Monoclinic Nb6CN5 from first principles

The starting structure is that of NbN (Fm-3m), with 1/6 of the N replaced by C in one ordered arrangement.

Quantum ESPRESSO relaxed the cell in PBEsol, with GBRV 1.5 ultrasoft PBEsol pseudopotentials, cutoffs of 40 Ry for the orbitals and 320 Ry for the density, and Gaussian smearing of 0.1 eV. A copy was also relaxed with the machine-learned potential PET-OMat-S.

Computing times, on virtual CPUs of a shared server
Method | k-points | One run
PBEsol (Quantum ESPRESSO) | 6×10×4 | 2.2 min on 8 CPUs
PET-OMat-S | n/a | under 1 s on 1 CPU
One run is the wall time to compute the 12-atom cell from scratch, at fixed geometry with those k-points, plus any analysis of its bands, orbitals and charges, which differs between methods.

A machine-learned potential finds that this structure, once disturbed, distorts and gains at least 36 meV per atom. The density of states is a broadened average over interpolated bands, and can be 20% or more from the value at the Fermi level itself. The formation energy's elemental references include diamond-cubic C.

data_Nb6CN5
_symmetry_space_group_name_H-M 'P2/m'
_symmetry_Int_Tables_number 10
_cell_length_a 5.381
_cell_length_b 3.101
_cell_length_c 7.616
_cell_angle_alpha 90
_cell_angle_beta 90.02
_cell_angle_gamma 90
loop_
_atom_site_label
_atom_site_fract_x
_atom_site_fract_y
_atom_site_fract_z
C1 0 0.5 0.5
N1 0.833 0 0.1643
N2 0.5 0 0.5
N3 0.3345 0.5 0.1684
Nb1 0.5 0 0
Nb2 0.1576 0 0.3353
Nb3 0 0.5 0
Nb4 0.3233 0.5 0.6664

Property | PBEsol | PET-OMat-S
Formation energy (eV/atom) | −1.122 | −0.868
Volume per atom (Å³) | 10.59 | 11.17
Bulk modulus (GPa) | n/a | 280
Density of states within 0.4 eV of E_F (states/eV per atom) | 0.43 | n/a

It has no band gap in PBEsol, and the states at the Fermi level are mainly Nb d.

At 0 K, PET-OMat-S finds it unstable, with imaginary vibration at the zone centre (down to 209i cm⁻¹).